Relaxed structures: Ni2MnIn

Films of Ni2MnIn with (110) faces were cut to different thicknesses. Each has the bulk's composition, and bare surfaces. The in-plane lattice was held at the bulk's, and all atoms relaxed.

The (110) surface of Ni2MnIn (Fm-3m), 4.2 Å film, spin-polarized, relaxed in PBEsol (VASP):
8
Lattice="4.2138 0 0 0 5.9592 0 0 0 15.107" pbc="T T F"
In 2.107 2.98 6.173
Mn 2.107 0 6.542
Ni 0 1.43 6.719
Ni 0 4.529 6.719
Ni 2.107 1.549 8.388
Ni 2.107 4.41 8.388
Mn 0 2.98 8.565
In 0 0 8.934

The (110) surface of Ni2MnIn (Fm-3m), 6.3 Å film, spin-polarized, relaxed in PBEsol (VASP):
12
Lattice="4.2138 0 0 0 5.9592 0 0 0 17.214" pbc="T T F"
In 2.107 2.98 6.216
Mn 2.107 0 6.595
Ni 0 1.559 6.641
Ni 0 4.4 6.641
In 0 0 8.607
Ni 2.107 1.606 8.607
Mn 0 2.98 8.607
Ni 2.107 4.353 8.607
Mn 2.107 0 10.62
Ni 0 1.559 10.573
Ni 0 4.4 10.573
In 2.107 2.98 10.998

The (110) surface of Ni2MnIn (Fm-3m), 8.4 Å film, spin-polarized, relaxed in PBEsol (VASP):
16
Lattice="4.2138 0 0 0 5.9592 0 0 0 19.3211" pbc="T T F"
In 2.107 2.98 6.17
Mn 2.107 0 6.54
Ni 0 1.559 6.678
Ni 0 4.4 6.678
Ni 2.107 1.562 8.484
Ni 2.107 4.398 8.484
In 0 0 8.678
Mn 0 2.98 8.663
In 2.107 2.98 10.643
Mn 2.107 0 10.658
Ni 0 1.418 10.837
Ni 0 4.541 10.837
Ni 2.107 1.421 12.643
Ni 2.107 4.538 12.643
Mn 0 2.98 12.781
In 0 0 13.151
